Relaxed structures: Sr3Ir4Sn4

One point defect at a time was put into Sr3Ir4Sn4: Ir-on-Sn antisite; Sn-on-Ir antisite; H interstitial. The perfect cell has 33 atoms. Its lattice was held, and the atoms relaxed.

A neutral Ir-on-Sn antisite in Sr3Ir4Sn4 (I-42m), 33-atom cell, relaxed in r2SCAN:
33
Lattice="8.113 0 0 0 0 -8.113 4.0565 12.1696 4.0565" pbc="T T T"
Ir 7.017 1.113 -7.017
Sn 1.546 1.569 -6.546
Ir 5.623 2.486 -5.623
Sn 2.485 5.615 -5.604
Ir 3.121 3.048 -5.052
Ir 5.053 4.973 -5.053
Sr 4.166 0.066 -4.166
Sr 8.024 3.922 -4.187
Sr 4.06 8.139 -4.06
Sr 8.111 12.152 -4.052
Sr 8.124 8.122 -4.046
Ir 5.052 3.048 -3.121
Ir 3.044 5.076 -3.044
Ir 5.06 11.181 -3.041
Sn 2.483 2.523 -2.483
Sn 5.604 5.615 -2.485
Sn 10.611 10.612 -2.498
Sn 9.672 6.557 -1.559
Sn 6.544 9.693 -1.551
Sn 6.546 1.569 -1.546
Ir 1.008 1.036 -1.008
Ir 7.089 7.095 -1.01
Ir 9.124 9.127 -1.01
Sr 8.134 4.063 -0.021
Sr 4.046 8.122 -0.011
Sr 4.052 12.152 0.002
Sr 4.187 3.922 0.089
Ir 9.123 7.095 1.024
Ir 7.088 9.128 1.025
Sn 6.536 6.563 1.577
Sn 9.664 9.693 1.569
Sn 5.618 10.623 2.495
Ir 11.155 11.181 3.053

A neutral Ir-on-Sn antisite in Sr3Ir4Sn4 (I-42m), 33-atom cell, relaxed in PBEsol:
33
Lattice="8.0666 0 0 0 0 -8.0666 4.0333 12.0997 4.0333" pbc="T T T"
Ir 6.989 1.089 -6.989
Sn 1.544 1.572 -6.498
Ir 5.6 2.462 -5.6
Sn 2.464 5.589 -5.583
Ir 3.112 3.032 -5.022
Ir 5.025 4.937 -5.025
Sr 7.979 3.9 -4.158
Sr 4.142 0.065 -4.142
Sr 4.04 8.092 -4.04
Sr 8.08 8.076 -4.022
Sr 8.065 12.093 -4.018
Ir 5.022 3.032 -3.112
Ir 3.04 5.036 -3.04
Ir 5.021 11.127 -3.032
Sn 2.461 2.498 -2.461
Sn 5.583 5.589 -2.464
Sn 10.541 10.537 -2.475
Sn 9.626 6.503 -1.56
Sn 6.497 9.647 -1.553
Sn 6.498 1.572 -1.544
Ir 0.991 1.023 -0.991
Ir 7.058 7.064 -0.996
Ir 9.062 9.063 -0.996
Sr 8.072 4.04 -0.005
Sr 4.022 8.076 -0.014
Sr 12.085 12.093 0.001
Sr 4.158 3.9 0.088
Ir 9.063 7.064 1.008
Ir 7.058 9.07 1.009
Sn 6.488 6.523 1.579
Sn 9.619 9.647 1.569
Sn 5.596 10.559 2.471
Ir 11.098 11.127 3.046

A neutral Sn-on-Ir antisite in Sr3Ir4Sn4 (I-42m), 33-atom cell, relaxed in r2SCAN:
33
Lattice="8.113 0 0 0 0 -8.113 4.0565 12.1696 4.0565" pbc="T T T"
Sn 7.124 0.947 -7.124
Sn 1.854 1.524 -6.624
Sn 5.55 2.692 -5.55
Sn 2.443 5.648 -5.592
Ir 2.986 3.092 -5.027
Ir 5.025 5.179 -5.025
Sr 4.125 8.049 -4.125
Sr 8.138 8.07 -4.031
Sr 8.117 4.142 -3.95
Ir 5.027 3.092 -2.986
Ir 3.015 5.102 -3.015
Ir 5.071 11.167 -3.001
Sn 2.483 2.502 -2.483
Sn 10.653 10.318 -2.54
Sn 5.592 5.648 -2.443
Sn 6.624 1.524 -1.854
Sn 9.633 6.527 -1.52
Sn 6.543 9.652 -1.547
Ir 0.994 1.06 -0.994
Ir 7.075 7.108 -0.983
Ir 9.098 9.125 -0.985
Sr 8.176 12.162 -0.063
Sr 3.95 4.142 -0.004
Sr 8.065 4.095 0.048
Sr 4.031 8.07 -0.025
Sr 4.238 12.046 -0.04
Ir 9.096 7.108 1.039
Ir 7.064 9.184 1.049
Sn 6.53 6.607 1.583
Sn 9.66 9.652 1.57
Sn 5.579 10.605 2.534
Ir 11.114 11.167 3.042
Sr 8.153 12.046 3.875

A neutral Sn-on-Ir antisite in Sr3Ir4Sn4 (I-42m), 33-atom cell, relaxed in PBEsol:
33
Lattice="8.0666 0 0 0 0 -8.0666 4.0333 12.0997 4.0333" pbc="T T T"
Sn 7.08 0.948 -7.08
Sn 1.855 1.521 -6.582
Sn 2.42 5.623 -5.571
Sn 5.529 2.662 -5.529
Ir 2.976 3.086 -4.987
Ir 4.984 5.138 -4.984
Sr 4.1 7.998 -4.1
Sr 8.091 8.026 -4.009
Sr 8.072 4.115 -3.931
Ir 4.987 3.086 -2.976
Ir 3.004 5.067 -3.004
Ir 5.034 11.111 -2.992
Sn 2.46 2.476 -2.46
Sn 10.59 10.249 -2.523
Sn 5.571 5.623 -2.42
Sn 6.582 1.521 -1.855
Sn 6.496 9.606 -1.55
Sn 9.585 6.485 -1.519
Ir 0.98 1.043 -0.98
Ir 7.041 7.078 -0.966
Ir 9.037 9.067 -0.97
Sr 8.127 12.089 -0.06
Sr 3.931 4.115 -0.005
Sr 8.021 4.072 0.045
Sr 4.009 8.026 -0.025
Sr 4.211 11.979 -0.044
Ir 9.032 7.078 1.025
Ir 7.035 9.118 1.031
Sn 6.481 6.556 1.586
Sn 9.617 9.606 1.57
Sn 5.557 10.535 2.51
Ir 11.059 11.111 3.033
Sr 8.11 11.979 3.856

A neutral H interstitial in Sr3Ir4Sn4 (I-42m), 33-atom cell, relaxed in r2SCAN:
34
Lattice="8.113 0 0 0 0 -8.113 4.0565 12.1696 4.0565" pbc="T T T"
Ir 7.094 1.009 -7.127
Sn 1.561 1.437 -6.557
H 2.059 3.75 -6.292
Sn 5.624 2.503 -5.651
Sn 2.567 5.826 -5.559
Ir 3.009 3.068 -5.141
Ir 5.073 5.074 -5.095
Sr 4.027 0.003 -4.103
Sr 8.124 4.084 -4.109
Sr 8.147 8.123 -4.073
Sr 4.16 8.163 -3.974
Ir 5.042 3.021 -3.09
Ir 3.037 5.071 -3.062
Ir 5.055 11.103 -3.075
Sn 2.483 2.502 -2.509
Sn 5.631 5.58 -2.509
Sn 10.576 10.611 -2.531
Sn 6.541 1.561 -1.594
Sn 9.682 6.55 -1.57
Sn 6.552 9.653 -1.58
Ir 1.008 1.009 -1.034
Ir 7.096 7.083 -1.037
Ir 9.125 9.122 -1.032
Sr 4.053 -0.001 -0.073
Sr 8.106 4.04 -0.042
Sr 4.042 4.094 -0.011
Sr 4.062 8.121 0.018
Sr 12.107 12.157 -0.02
Ir 9.125 7.093 0.991
Ir 7.1 9.121 0.993
Sn 6.567 6.545 1.546
Sn 9.665 9.683 1.532
Sn 5.605 10.613 2.446
Ir 11.147 11.149 3.014

A neutral H interstitial in Sr3Ir4Sn4 (I-42m), 33-atom cell, relaxed in PBEsol:
34
Lattice="8.0666 0 0 0 0 -8.0666 4.0333 12.0997 4.0333" pbc="T T T"
Ir 7.064 0.994 -7.096
Sn 1.566 1.437 -6.504
H 2.045 3.735 -6.271
Sn 5.601 2.477 -5.628
Sn 2.546 5.806 -5.532
Ir 3.001 3.062 -5.101
Ir 5.036 5.034 -5.054
Sr 4.006 0.002 -4.076
Sr 8.078 4.06 -4.085
Sr 4.134 8.12 -3.953
Sr 8.095 8.075 -4.05
Ir 5.003 3.012 -3.082
Ir 3.031 5.031 -3.051
Ir 5.015 11.049 -3.068
Sn 2.459 2.477 -2.485
Sn 5.609 5.559 -2.485
Sn 10.504 10.541 -2.506
Sn 6.495 1.562 -1.594
Sn 9.636 6.503 -1.573
Sn 6.504 9.61 -1.581
Ir 0.992 0.993 -1.017
Ir 7.065 7.053 -1.021
Ir 9.062 9.059 -1.017
Sr 8.06 4.016 -0.04
Sr 4.021 4.071 -0.011
Sr 4.039 8.074 0.014
Sr 12.037 12.086 -0.019
Ir 9.063 7.059 0.975
Ir 7.068 9.058 0.977
Sn 6.518 6.497 1.547
Sn 9.62 9.634 1.533
Sn 5.583 10.542 2.422
Ir 11.093 11.095 3.006
Sr 8.064 12.098 3.961
